Relaxed structures: ScLuO3

A uniaxial stress strained ScLuO3 along [1-100]. Positive strain is tensile. The atoms and the rest of the lattice relaxed, so that the only stress is the imposed one.

ScLuO3 (P3m1), -1% uniaxial strain along [1-100], relaxed in PBEsol (VASP):
{"group": "Cm", "cell": {"a": 5.92, "b": 3.487, "c": 5.595, "beta": 90.88}, "sites": [["Lu", "2a", 0.1632, 0.5, 0.2372], ["O", "2a", 0.0015, 0, 0.3632], ["O", "2a", 0.1671, 0.5, 0.6581], ["O", "2a", 0.3291, 0, 0.003], ["Sc", "2a", 0.0057, 0, 0.7386]]}

ScLuO3 (P3m1), -2% uniaxial strain along [1-100], relaxed in PBEsol (VASP):
{"group": "Cm", "cell": {"a": 5.86, "b": 3.521, "c": 5.607, "beta": 91.72}, "sites": [["Lu", "2a", 0.1599, 0.5, 0.2374], ["O", "2a", 0.0032, 0, 0.3632], ["O", "2a", 0.1674, 0.5, 0.6579], ["O", "2a", 0.3251, 0, 0.0034], ["Sc", "2a", 0.011, 0, 0.7381]]}

ScLuO3 (P3m1), -3% uniaxial strain along [1-100], relaxed in PBEsol (VASP):
{"group": "Cm", "cell": {"a": 5.8, "b": 3.552, "c": 5.625, "beta": 92.47}, "sites": [["Lu", "2a", 0.1569, 0.5, 0.2378], ["O", "2a", 0.005, 0, 0.3633], ["O", "2a", 0.1674, 0.5, 0.6576], ["O", "2a", 0.3217, 0, 0.004], ["Sc", "2a", 0.0155, 0, 0.7373]]}

ScLuO3 (P3m1), -3% uniaxial strain along [1-100], other dimensions held, relaxed in PBEsol (VASP):
{"group": "Cm", "cell": {"a": 5.801, "b": 3.453, "c": 5.59, "beta": 90.0}, "sites": [["Lu", "2a", 0.1639, 0.5, 0.2362], ["O", "2a", 0.0025, 0, 0.3643], ["O", "2a", 0.1656, 0.5, 0.6572], ["O", "2a", 0.3303, 0, 0.0011], ["Sc", "2a", 0.0043, 0, 0.7412]]}
